Relaxed structures: Cu4InGa3O8

One point defect at a time was put into Cu4InGa3O8: Cu vacancy (site 2 of 2); Ga vacancy (site 1 of 2); Cu-on-Ga antisite (site 1 of 2). The perfect cell has 32 atoms. Its lattice was held, and the atoms relaxed.

A neutral Ga vacancy (site 1 of 2) in Cu4InGa3O8 (C2/m), 32-atom cell, spin-polarized, relaxed in LDA:
31
Lattice="0 6.0233 0 1.1615 3.0116 -5.1233 -10.4627 -1.5058 -5.0226" pbc="T T T"
Ga -9.303 4.518 -10.122
O -8.604 1.493 -8.324
O -8.586 4.531 -8.31
Cu -6.798 4.656 -7.977
Cu -6.812 7.386 -7.994
In -9.834 3.015 -7.551
O -5.117 4.643 -7.535
O -5.133 7.395 -7.543
Ga -4.369 6.023 -6.38
O -9.298 -0.011 -5.525
O -9.27 3.021 -5.511
Cu -7.519 -0.016 -5.168
O -3.572 1.363 -5.228
O -3.562 4.668 -5.217
Ga 1.109 3.012 -5.11
Cu -7.503 3.023 -5.011
Cu -1.852 4.697 -4.863
O -5.765 6.021 -4.898
Cu -1.857 7.36 -4.9
O -5.777 3.011 -4.734
O -0.051 4.533 -4.559
O -0.06 7.517 -4.579
Ga -4.92 1.506 -3.82
Ga -4.925 4.516 -3.82
O -4.106 -0.003 -2.894
O -4.119 3.015 -2.73
In 0.568 1.503 -2.544
Cu -2.432 5.998 -2.421
Cu -2.427 3.038 -2.229
O -0.676 3.026 -1.793
O -0.713 6.009 -1.815

A neutral Cu-on-Ga antisite (site 1 of 2) in Cu4InGa3O8 (C2/m), 32-atom cell, spin-polarized, relaxed in LDA:
32
Lattice="0 6.0233 0 1.1615 3.0116 -5.1233 -10.4627 -1.5058 -5.0226" pbc="T T T"
O -8.601 1.5 -8.328
O -8.598 4.524 -8.325
Cu -6.828 1.449 -7.95
Cu -6.825 4.574 -7.946
In -9.865 3.013 -7.573
O -5.11 4.548 -7.455
O -5.112 7.496 -7.456
Cu -4.371 3.011 -6.362
Ga -4.373 6.023 -6.361
O -9.277 -0.003 -5.54
O -9.264 3.015 -5.533
O -3.598 1.472 -5.279
O -3.596 4.552 -5.277
Cu -7.5 -0.004 -5.163
Cu -7.492 3.016 -5.099
Ga 1.147 3.012 -5.118
Ga 1.159 6.023 -5.116
Cu -1.827 4.558 -4.963
Cu -1.828 7.49 -4.974
O -5.721 6.023 -4.867
O -5.717 3.012 -4.822
O -0.043 4.521 -4.587
O -0.045 7.526 -4.595
Ga -4.923 1.506 -3.799
Ga -4.924 4.517 -3.8
O -4.171 -0.001 -2.765
O -4.166 3.012 -2.721
In 0.572 1.505 -2.557
Cu -2.459 6.015 -2.262
Cu -2.446 3.019 -2.221
O -0.688 3.018 -1.807
O -0.704 6.018 -1.813
